Computed properties of Cd7S2Se3Te2 (R3m)

The starting structure is that of CdSe (F-43m), with 2/7 of the Se replaced by Te and 2/7 of the Se replaced by S in one ordered arrangement.

The geometry is from r2SCAN (our DFT code, 500 eV cutoff) under symmetry constraints. Single-point runs followed with the hybrid HSE06 (our DFT code).

Computing times, on virtual CPUs of a shared AMD EPYC server
Method | k-points | One run
r2SCAN (our DFT code) | 7×7×7 | 4.7 min on 4 CPUs
HSE06 (our DFT code) | 4×4×4 | 63 s on 8 CPUs
HSEsol+SOC (our DFT code) | 4×4×4 | 6 min on 16 CPUs
One run is the wall time to compute the 14-atom cell from scratch, at fixed geometry with those k-points, plus any analysis of its bands, orbitals and charges, which differs between methods.

Spin-orbit coupling is left out of the properties listed below, though the crystal holds Te. The formation energy's elemental references include the S8 molecule. For the thermal conductivity, force constants were fitted to randomly displaced supercells, with k-meshes of their own, for the phonons' Boltzmann equation with three-phonon, four-phonon and isotope scattering. The crystal is perfect, ordered and at its 0 K volume, and conduction and scattering by electrons are left out. With r2SCAN or PBEsol, half of about 90 measured crystals came within a fifth and nine in ten within a factor of 2, not counting the softest and most anharmonic, for which no value is given. Heat that tunnels between modes is added, by Wigner's formula. Where a gap was too narrow for Born charges, long-range dipole forces are left out, which in tests changed a value by up to about 10%. A random alloy can conduct several times less than an ordered one, and tens of times less if its masses differ widely. A learned potential lacks long-range dipole forces, and is typically 10 to 25% from DFT.

The crystal is trigonal (R3m). Its primitive cell in extended XYZ format, in Å:
14
Lattice="-4.3685 0 0 2.1843 -3.7832 0 2.1843 1.2611 25.018" pbc="T T T"
S 2.184 -1.261 20.796
S 0 -2.522 6.065
Se 0 0 24.155
Se 0 0 13.405
Se 0 0 2.653
Cd 0 -2.522 25.015
Cd 0 0 21.495
Cd 2.184 -1.261 18.259
Cd 0 -2.522 14.276
Cd 0 0 10.762
Cd -2.184 -1.261 6.777
Cd 0 -2.522 3.516
Te 0 -2.522 17.104
Te -2.184 -1.261 9.611

Band gap (eV): r2SCAN gives 0.38, HSE06 gives 0.79
Formation energy (eV/atom): r2SCAN gives −0.695
Volume per atom (Å³): r2SCAN gives 29.53
Mean lattice thermal conductivity at 300 K (W/(m K)): r2SCAN gives 3.68

In r2SCAN the valence edge is mainly Te p; the conduction edge is mainly Cd s. AK13 in the program VASP disagrees on the band gap, giving 1.37 eV. Local-orbital WC in the program SIESTA disagrees on the band gap, giving 0.00 eV.

At 0 K, r2SCAN finds no imaginary vibration at the zone centre.